PdAu2Cu3Sn2 (Pm)

PdAu2Cu3Sn2 was modelled from PdAg2Cu3Sn2 (Pm; itself made from Cu3Sn by substitution) by replacing Ag by Au.

How was it computed?
PBE: plane-wave DFT (VASP), gave the structure
PET-OMat-S: machine-learned potential, relaxed for itself

Computing times, on virtual CPUs of a shared server
Method | k-points | One run
PBE (VASP) | 8×9×7 | 2.9 min on 6 CPUs
revTPSS (VASP) | 8×9×7 | 3.6 min on 12 CPUs
PET-OMat-S | n/a | under 1 s on 1 CPU
One run is the wall time to compute the 8-atom cell from scratch, at fixed geometry with those k-points, plus any analysis of its bands, orbitals and charges, which differs between methods.

The density of states is a broadened average over interpolated bands, and can be 20% or more from the value at the Fermi level itself.

Where are the atoms?
The crystal is monoclinic (Pm). Its primitive cell in extended XYZ format, in Å:
8
Lattice="0 -0.1466 5.1417 -4.4728 0 0 0 -5.8164 0.1059" pbc="T T T"
Cu 0 -1.666 4.335
Cu 0 -4.411 4.483
Cu -2.236 -4.298 0.768
Pd 0 -3.023 1.809
Au -2.236 -5.916 3.666
Au -2.236 -1.506 0.831
Sn -2.236 -3.066 3.414
Sn 0 -5.781 1.791

What does the calculation predict?
Formation energy (eV/atom): PBE gives −0.114, PET-OMat-S gives −0.124
Volume per atom (Å³): PBE gives 16.71, PET-OMat-S gives 16.57
Density of states at E_F (states/eV per atom): PBE gives 0.29

It has no band gap in PBE.

What is known of its stability?
At 0 K, PET-OMat-S finds almost no stiffness against one strain.